Relaxed structures: Hf2NbN3

One point defect at a time was put into Hf2NbN3: N vacancy (site 2 of 2); Hf vacancy; Nb-on-Hf antisite. The perfect cell has 30 atoms. Its lattice was held, and the atoms relaxed.

A neutral N vacancy (site 2 of 2) in Hf2NbN3 (Immm), 30-atom cell, relaxed in PBEsol (Quantum ESPRESSO):
{"group": "C2/m", "cell": {"a": 10.462, "b": 9.493, "c": 7.721, "beta": 119.75}, "sites": [["Hf", "4g", 0, 0.1646, 0], ["Hf", "8j", 0.1012, 0.3353, 0.4], ["Hf", "8j", 0.1985, 0.1649, 0.7989], ["N", "4h", 0, 0.1658, 0.5], ["N", "4i", 0.0981, 0, 0.8968], ["N", "4i", 0.1982, 0.5, 0.293], ["N", "8j", 0.1011, 0.3294, 0.9015], ["N", "8j", 0.1991, 0.1731, 0.2984], ["Nb", "2b", 0, 0.5, 0], ["Nb", "4i", 0.111, 0, 0.4051], ["Nb", "4i", 0.1985, 0.5, 0.7953]]}

A neutral Hf vacancy in Hf2NbN3 (Immm), 30-atom cell, relaxed in PBEsol (Quantum ESPRESSO):
29
Lattice="4.7359 2.2212 -4.7465 4.7359 2.2212 4.7465 6.3145 -4.4424 0" pbc="T T T"
Hf 9.474 -0.065 -3.2
Hf 6.312 0.065 -3.2
N 9.47 -2.259 -3.119
N 6.316 2.259 -3.119
N 4.724 0.015 -1.651
N 11.062 -0.015 -1.651
Hf 7.805 -2.28 -1.626
N 7.893 0 -1.591
Hf 7.981 2.28 -1.626
Hf 4.736 2.221 -1.431
N 9.408 -2.218 -0.05
N 6.378 2.218 -0.05
N 6.331 -2.215 0.012
Nb 3.273 0.004 0.044
Nb 6.221 0.009 0.02
Nb 9.565 -0.009 0.02
Nb 12.513 -0.004 0.044
N 9.456 2.215 0.012
Hf 7.982 -2.226 1.552
N 4.785 -0.034 1.617
N 7.893 0 1.589
N 11.001 0.034 1.617
Hf 7.804 2.226 1.552
N 9.41 -2.215 3.216
Hf 6.299 0.028 3.17
Hf 9.487 -0.028 3.17
N 6.377 2.215 3.216
N 7.893 0 4.738
Nb 4.736 2.221 4.679

A neutral Nb-on-Hf antisite in Hf2NbN3 (Immm), 30-atom cell, relaxed in PBEsol (Quantum ESPRESSO):
30
Lattice="4.7359 2.2212 -4.7465 4.7359 2.2212 4.7465 6.3145 -4.4424 0" pbc="T T T"
Hf 6.315 0.022 -3.204
Hf 9.471 -0.022 -3.204
N 9.463 -2.222 -3.121
N 6.323 2.222 -3.121
N 4.723 0.009 -1.654
N 11.063 -0.009 -1.654
Hf 7.868 -2.242 -1.559
N 7.893 0 -1.585
Hf 7.918 2.242 -1.559
Hf 4.736 2.221 -1.513
N 6.322 -2.213 0.004
N 9.429 -2.212 -0.043
Nb 3.241 0.013 0.041
Nb 6.233 0 0.025
Nb 9.553 0 0.025
Nb 12.546 -0.013 0.041
N 6.357 2.212 -0.043
N 9.464 2.213 0.004
Hf 7.921 -2.23 1.535
Nb 4.736 2.221 1.479
Hf 7.865 2.23 1.535
N 7.893 0 1.611
N 4.742 -0.001 1.662
N 11.044 0.001 1.662
N 9.45 -2.216 3.134
N 6.337 2.216 3.134
Hf 6.31 -0.002 3.204
Hf 9.477 0.002 3.204
N 7.893 0 4.738
Nb 4.736 2.221 4.717
